Relaxed structures: TaSe2

Biaxial strain was applied to TaSe2 in the (0001) plane. Positive strain is tensile. The atoms and the rest of the lattice relaxed, so that the only stress is the imposed one.

TaSe2 (P63/mmc), relaxed in optB88-vdW (SIESTA):
{"group": "P6_3/mmc", "cell": {"a": 3.493, "c": 13.077}, "sites": [["Se", "4f", "1/3", "2/3", 0.6206], ["Ta", "2c", "1/3", "2/3", 0.25]]}

TaSe2 (P63/mmc), -0.75% biaxial strain in the (0001) plane, relaxed in PBE+D3(BJ) (our DFT code):
{"group": "P6_3/mmc", "cell": {"a": 3.4, "c": 12.724}, "sites": [["Se", "4f", "1/3", "2/3", 0.6173], ["Ta", "2c", "1/3", "2/3", 0.25]]}

TaSe2 (P63/mmc), +0.75% biaxial strain in the (0001) plane, relaxed in PBE+D3(BJ) (our DFT code):
{"group": "P6_3/mmc", "cell": {"a": 3.451, "c": 12.656}, "sites": [["Se", "4f", "1/3", "2/3", 0.6179], ["Ta", "2c", "1/3", "2/3", 0.25]]}

TaSe2 (P63/mmc), +1.5% biaxial strain in the (0001) plane, relaxed in PBE+D3(BJ) (our DFT code):
{"group": "P6_3/mmc", "cell": {"a": 3.477, "c": 12.615}, "sites": [["Se", "4f", "1/3", "2/3", 0.6182], ["Ta", "2c", "1/3", "2/3", 0.25]]}

TaSe2 (P63/mmc), +1.5% biaxial strain in the (0001) plane, relaxed in r2SCAN+rVV10 (our DFT code):
{"group": "P6_3/mmc", "cell": {"a": 3.502, "c": 12.973}, "sites": [["Se", "4f", "1/3", "2/3", 0.6232], ["Ta", "2c", "1/3", "2/3", 0.25]]}

TaSe2 (P63/mmc), +1.5% biaxial strain in the (0001) plane, relaxed in optB88-vdW (SIESTA):
{"group": "P6_3/mmc", "cell": {"a": 3.546, "c": 12.993}, "sites": [["Se", "4f", "1/3", "2/3", 0.621], ["Ta", "2c", "1/3", "2/3", 0.25]]}

TaSe2 (P63/mmc), +1.5% biaxial strain in the (0001) plane, other dimensions held, relaxed in PBE+D3(BJ) (our DFT code):
{"group": "P6_3/mmc", "cell": {"a": 3.477, "c": 12.693}, "sites": [["Se", "4f", "1/3", "2/3", 0.6189], ["Ta", "2c", "1/3", "2/3", 0.25]]}
